CdPbCu4O6 (Pmm2)

This crystal was built from CaCu2O3 (Pmmn) by replacing 50% of the Ca by Cd in an ordered pattern, then replacing Ca by Pb.

We optimised the atoms and lattice with plane-wave r2SCAN in VASP, keeping the symmetry. For comparison we relaxed it with PBEsol (Quantum ESPRESSO) and the machine-learned potential SevenNet-0.

Computing times, on virtual CPUs of a shared Intel Xeon server
Method | k-points | One run
r2SCAN (VASP) | 8×3×9 | not given
r2SCAN (GPAW) | 8×3×9 | 6.4 min on 8 CPUs
PBEsol (Quantum ESPRESSO) | 8×3×9 | not given
rMS-RPBEl (VASP) | 8×3×9 | not given
r2SCAN+D3(BJ) (VASP) | 8×3×9 | not given
SevenNet-0 | n/a | under 1 s on 1 CPU
PBEsol+DMFT (w2dynamics) | 10×10×4 | not given
One run is the wall time to compute the 12-atom cell from scratch, at fixed geometry with those k-points, plus any analysis of its bands, orbitals and charges, which differs between methods. DMFT's k-points and times are for primitive cells, which can have fewer atoms, and one run covers its bands and all the iterations of its loop.

The density of states is a broadened average over interpolated bands, and can be 20% or more from the value at the Fermi level itself.

Method | Formation energy (eV/atom) | Volume per atom (Å³) | Bulk modulus (GPa) | Density of states within 0.4 eV of E_F (states/eV per atom)
r2SCAN | −0.847 | 12.91 | n/a | 0.31
PBEsol | −0.715 | 12.72 | n/a | 0.31
SevenNet-0 | −0.717 | 13.52 | 65 | n/a

It has no band gap in r2SCAN, and the states at the Fermi level are mainly Cu d and O p. The hybrid HSE06 in the program VASP has no result, as it failed a test of convergence. Dynamical mean-field theory (PBEsol+DMFT in w2dynamics; U = 9.4 eV and J = 0.98 eV on Cu d; a static U of 8 eV on O p) describes the paramagnet at 600 K. Such results depend on U and J, and a gap is typically 0.6 eV off. The paramagnet is an insulator, whose states are 61% Cu d just below the gap and 78% just above. It has a gap of about 1.6 eV and unscreened d moments of up to 0.8 μB.

At 0 K, SevenNet-0 finds no imaginary vibration in a supercell of 48 atoms.

The crystal is orthorhombic, Pmm2 (No. 25), with a = 3.977 Å, b = 10.470 Å, c = 3.721 Å. Its sites are O 1b (0, 1/2, 0.238), 1c (1/2, 0, 0.875), 2g (0, 0.1564, 0.569), 2h (1/2, 0.3134, 0.380); Cd 1a (0, 0, 0.126); Pb 1d (1/2, 1/2, 0.878); Cu 2g (0, 0.3256, 0.381), 2h (1/2, 0.1531, 0.611).